Relaxed structures: NbSe2

The amount of Ti in NbSe2 was varied, by putting it in place of one Nb atom (site 2 of 2) in cells of 36 and 12 atoms. In each cell the atoms and the lattice relaxed.

NbSe2 (P63/mmc), relaxed in vdW-DF3-opt1 (Quantum ESPRESSO):
{"group": "P6_3/mmc", "cell": {"a": 3.441, "c": 24.692}, "sites": [["Nb", "2a", 0, 0, 0], ["Nb", "2b", 0, 0, 0.25], ["Se", "4f", "1/3", "2/3", 0.0679], ["Se", "4f", "1/3", "2/3", 0.6823]]}

NbSe2 (P63/mmc), relaxed in vdW-DF-C09 (SIESTA):
{"group": "P6_3/mmc", "cell": {"a": 3.458, "c": 24.877}, "sites": [["Nb", "2a", 0, 0, 0], ["Nb", "2b", 0, 0, 0.25], ["Se", "4f", "1/3", "2/3", 0.0678], ["Se", "4f", "1/3", "2/3", 0.6823]]}

Ti substituting for Nb (site 2 of 2) in NbSe2 (P63/mmc), 8.33% Ti, spin-polarized, relaxed in r2SCAN+rVV10 (our DFT code):
{"group": "P-62m", "cell": {"a": 6.038, "c": 25.136}, "sites": [["Nb", "1b", 0, 0, 0.5], ["Nb", "2c", "1/3", "2/3", 0], ["Nb", "2d", "1/3", "2/3", 0.5], ["Nb", "2e", 0, 0, 0.2491], ["Nb", "4h", "1/3", "2/3", 0.2492], ["Se", "6i", 0, 0.3333, 0.434], ["Se", "6i", 0, 0.3335, 0.1836], ["Se", "6i", 0, 0.6667, 0.3147], ["Se", "6i", 0, 0.6693, 0.0652], ["Ti", "1a", 0, 0, 0]]}

Ti substituting for Nb (site 2 of 2) in NbSe2 (P63/mmc), 8.33% Ti, spin-polarized, relaxed in rVV10 (our DFT code):
{"group": "P-62m", "cell": {"a": 6.101, "c": 25.191}, "sites": [["Nb", "1b", 0, 0, 0.5], ["Nb", "2c", "1/3", "2/3", 0], ["Nb", "2d", "1/3", "2/3", 0.5], ["Nb", "2e", 0, 0, 0.25], ["Nb", "4h", "1/3", "2/3", 0.2501], ["Se", "6i", 0, 0.3333, 0.4332], ["Se", "6i", 0, 0.3335, 0.1832], ["Se", "6i", 0, 0.6667, 0.3169], ["Se", "6i", 0, 0.6694, 0.0662], ["Ti", "1a", 0, 0, 0]]}

Ti substituting for Nb (site 2 of 2) in NbSe2 (P63/mmc), 25% Ti, relaxed in r2SCAN+rVV10 (our DFT code):
12
Lattice="3.4836 0 0 -1.7418 3.0169 0 0 0 25.0283" pbc="T T T"
Nb 0 0 0.015
Se 0 2.011 1.663
Se 1.742 1.006 4.661
Ti 0 0 6.257
Se 1.742 1.006 7.853
Se 0 2.011 10.851
Nb 0 0 12.499
Se 1.742 1.006 14.147
Se 0 2.011 17.119
Nb 0 0 18.771
Se 0 2.011 20.424
Se 1.742 1.006 23.395

Ti substituting for Nb (site 2 of 2) in NbSe2 (P63/mmc), 25% Ti, relaxed in rVV10 (our DFT code):
12
Lattice="3.5225 0 0 -1.7612 3.0505 0 0 0 25.122" pbc="T T T"
Nb 0 0 0.028
Se 0 2.034 1.711
Se 1.761 1.017 4.66
Ti 0 0 6.281
Se 1.761 1.017 7.901
Se 0 2.034 10.85
Nb 0 0 12.533
Se 1.761 1.017 14.217
Se 0 2.034 17.157
Nb 0 0 18.842
Se 0 2.034 20.526
Se 1.761 1.017 23.466

Ti substituting for Nb (site 2 of 2) in NbSe2 (P63/mmc), 25% Ti, relaxed in vdW-DF3-opt1 (Quantum ESPRESSO):
12
Lattice="3.4472 0 0 -1.7236 2.9854 0 0 0 24.547" pbc="T T T"
Nb 0 0 0.032
Se 0 1.99 1.707
Se 1.724 0.995 4.533
Ti 0 0 6.137
Se 1.724 0.995 7.741
Se 0 1.99 10.566
Nb 0 0 12.241
Se 1.724 0.995 13.915
Se 0 1.99 16.742
Nb 0 0 18.41
Se 0 1.99 20.079
Se 1.724 0.995 22.905

Ti substituting for Nb (site 2 of 2) in NbSe2 (P63/mmc), 25% Ti, relaxed in vdW-DF-C09 (SIESTA):
12
Lattice="3.468 0 0 -1.734 3.0034 0 0 0 24.7039" pbc="T T T"
Nb 0 0 0.04
Se 0 2.002 1.722
Se 1.734 1.001 4.559
Ti 0 0 6.176
Se 1.734 1.001 7.793
Se 0 2.002 10.63
Nb 0 0 12.312
Se 1.734 1.001 13.993
Se 0 2.002 16.847
Nb 0 0 18.528
Se 0 2.002 20.209
Se 1.734 1.001 23.063
